Relaxed structures: Cu2MnSnS4

In Cu2MnSnS4, every S atom was replaced by O, Se or Te. Each began in the structure of Cu2MnSnS4, and the atoms and the lattice relaxed within its symmetry.

Cu2MnSnTe4 (I-42m), spin-polarized, relaxed in PBE (VASP):
{"group": "I-42m", "cell": {"a": 6.207, "c": 12.399}, "sites": [["Cu", "4d", 0, 0.5, 0.25], ["Mn", "2a", 0, 0, 0], ["Sn", "2b", 0, 0, 0.5], ["Te", "8i", 0.2383, 0.2383, 0.8622]]}

Cu2MnSnSe4 (I-42m), held on the lattice of Cu2MnSnS4, spin-polarized, relaxed in PBE (VASP):
{"group": "I-42m", "cell": {"a": 5.513, "c": 10.891}, "sites": [["Cu", "4d", 0, 0.5, 0.25], ["Mn", "2a", 0, 0, 0], ["Se", "8i", 0.2364, 0.2364, 0.8634], ["Sn", "2b", 0, 0, 0.5]]}
